Relaxed structures: Zr2PdGe2

One point defect at a time was put into Zr2PdGe2: Ge vacancy; Ge-on-Pd antisite; B interstitial. The perfect cell has 30 atoms. Its lattice was held, and the atoms relaxed.

Zr2PdGe2 (P4/mbm), relaxed in PBEsol:
{"group": "P4/mbm", "cell": {"a": 6.579, "c": 4.033}, "sites": [["Ge", "4h", 0.1331, 0.3669, 0.5], ["Pd", "2b", 0, 0, 0.5], ["Zr", "4g", 0.1725, 0.6725, 0]]}

A neutral Ge vacancy in Zr2PdGe2 (P4/mbm), 30-atom cell, relaxed in r2SCAN:
{"group": "Amm2", "cell": {"a": 12.156, "b": 9.394, "c": 9.394}, "sites": [["Ge", "2a", 0, 0, 0.114], ["Ge", "4c", 0.332, 0, 0.8664], ["Ge", "4c", 0.3326, 0, 0.1333], ["Ge", "4d", 0, 0.1356, 0.5018], ["Ge", "8f", 0.3303, 0.1322, 0.502], ["Pd", "4d", 0, 0.2425, 0.247], ["Pd", "8f", 0.3352, 0.2491, 0.2505], ["Zr", "2b", 0.5, 0, 0.3285], ["Zr", "2b", 0.5, 0, 0.6731], ["Zr", "4c", 0.1566, 0, 0.6809], ["Zr", "4c", 0.1624, 0, 0.3266], ["Zr", "4e", 0.5, 0.1737, 0.9998], ["Zr", "8f", 0.1653, 0.1702, 0.999]]}

A neutral Ge vacancy in Zr2PdGe2 (P4/mbm), 30-atom cell, relaxed in PBEsol:
{"group": "Amm2", "cell": {"a": 12.1, "b": 9.304, "c": 9.304}, "sites": [["Ge", "2a", 0, 0, 0.1142], ["Ge", "4c", 0.3316, 0, 0.865], ["Ge", "4c", 0.3327, 0, 0.1341], ["Ge", "4d", 0, 0.1366, 0.5012], ["Ge", "8f", 0.3302, 0.1331, 0.5022], ["Pd", "4d", 0, 0.2432, 0.2474], ["Pd", "8f", 0.3348, 0.2489, 0.2506], ["Zr", "2b", 0.5, 0, 0.3294], ["Zr", "2b", 0.5, 0, 0.6723], ["Zr", "4c", 0.1558, 0, 0.6804], ["Zr", "4c", 0.1624, 0, 0.3271], ["Zr", "4e", 0.5, 0.1727, 0.9997], ["Zr", "8f", 0.1654, 0.1697, 0.999]]}

A neutral Ge-on-Pd antisite in Zr2PdGe2 (P4/mbm), 30-atom cell, relaxed in r2SCAN:
{"group": "P4/m", "cell": {"a": 6.643, "c": 12.156}, "sites": [["Ge", "1a", 0, 0, 0], ["Ge", "4j", 0.1411, 0.3819, 0], ["Ge", "8l", 0.133, 0.3691, 0.3322], ["Pd", "1c", 0.5, 0.5, 0], ["Pd", "2g", 0, 0, 0.3386], ["Pd", "2h", 0.5, 0.5, 0.3329], ["Zr", "4k", 0.1732, 0.672, 0.5], ["Zr", "8l", 0.1711, 0.6819, 0.1648]]}

A neutral Ge-on-Pd antisite in Zr2PdGe2 (P4/mbm), 30-atom cell, relaxed in PBEsol:
{"group": "P4/m", "cell": {"a": 6.579, "c": 12.1}, "sites": [["Ge", "1a", 0, 0, 0], ["Ge", "4j", 0.1416, 0.3805, 0], ["Ge", "8l", 0.1339, 0.368, 0.3324], ["Pd", "1c", 0.5, 0.5, 0], ["Pd", "2g", 0, 0, 0.3375], ["Pd", "2h", 0.5, 0.5, 0.3324], ["Zr", "4k", 0.1724, 0.6714, 0.5], ["Zr", "8l", 0.1701, 0.6807, 0.1651]]}

A neutral B interstitial in Zr2PdGe2 (P4/mbm), 30-atom cell, relaxed in r2SCAN:
{"group": "P4/m", "cell": {"a": 6.643, "c": 12.156}, "sites": [["B", "1c", 0.5, 0.5, 0], ["Ge", "4k", 0.1315, 0.6325, 0.5], ["Ge", "8l", 0.1268, 0.6356, 0.1681], ["Pd", "1b", 0, 0, 0.5], ["Pd", "1d", 0.5, 0.5, 0.5], ["Pd", "2g", 0, 0, 0.1758], ["Pd", "2h", 0.5, 0.5, 0.1819], ["Zr", "4j", 0.1829, 0.3261, 0], ["Zr", "8l", 0.1733, 0.3275, 0.3342]]}

A neutral B interstitial in Zr2PdGe2 (P4/mbm), 30-atom cell, relaxed in PBEsol:
{"group": "P4/m", "cell": {"a": 6.579, "c": 12.1}, "sites": [["B", "1c", 0.5, 0.5, 0], ["Ge", "4k", 0.1326, 0.6336, 0.5], ["Ge", "8l", 0.1284, 0.6362, 0.168], ["Pd", "1b", 0, 0, 0.5], ["Pd", "1d", 0.5, 0.5, 0.5], ["Pd", "2g", 0, 0, 0.1747], ["Pd", "2h", 0.5, 0.5, 0.1795], ["Zr", "4j", 0.1796, 0.3255, 0], ["Zr", "8l", 0.1726, 0.3285, 0.3342]]}
